Crystal record: YGaInN3 (P3m1)

YGaInN3 was modelled from YScInN3 (P3m1; itself made from ScN by substitution) by replacing Sc by Ga.

Structure relaxed by PBEsol in our DFT code. Also run on that structure: G0W0@PBE (ABINIT). Relaxed separately: the machine-learned potential MACE-MPA-0.

Computing times, on virtual CPUs of a shared Intel Xeon (Granite Rapids) server
Method | k-points | One run
PBEsol (our DFT code) | 8×8×3 | 12 s on 1 CPU
r2SCAN+rVV10 (our DFT code) | 8×8×3 | 14 s on 1 CPU
HSE06 (VASP) | 5×5×2 | not given
G0W0@PBE (ABINIT) | 4×4×2 | not given
MACE-MPA-0 | n/a | under 1 s on 1 CPU
One run is the wall time to compute the 6-atom cell from scratch, at fixed geometry with those k-points, plus any analysis of its bands, orbitals and charges, which differs between methods.

A machine-learned potential finds that this structure, once disturbed, distorts and gains at least 118 meV per atom. The G0W0@PBE k-mesh misses a band edge, which was reached by a step of 0.43 eV along the PBEsol bands.

Trigonal, P3m1 (No. 156), with a = 3.279 Å, c = 7.786 Å
N 1b (1/3, 2/3, 0.814), 1a (0, 0, 0.518), 1c (2/3, 1/3, 0.164)
Ga 1c (2/3, 1/3, 0.668)
Y 1b (1/3, 2/3, 0.343)
In 1a (0, 0, 0.993)

Property | Method and value
Band gap (eV) | PBEsol gives 1.20, G0W0@PBE gives 1.80
Formation energy (eV/atom) | PBEsol gives −0.534, MACE-MPA-0 gives −0.425
Volume per atom (Å³) | PBEsol gives 12.09, MACE-MPA-0 gives 12.50
Bulk modulus (GPa) | PBEsol gives 182
Harmonic-mean electron mass (m_e) | PBEsol gives 0.148
Shear modulus (GPa) | PBEsol gives 68

In PBEsol the gap is indirect; the valence edge is mainly N p. The hybrid HSE06 in the program VASP disagrees on the band gap, giving 2.35 eV. r2SCAN+rVV10 in our DFT code disagrees on the formation energy, giving −0.684 eV/atom.

At 0 K, PBEsol finds no imaginary vibration at the zone centre, though MACE-MPA-0 finds it unstable against strain.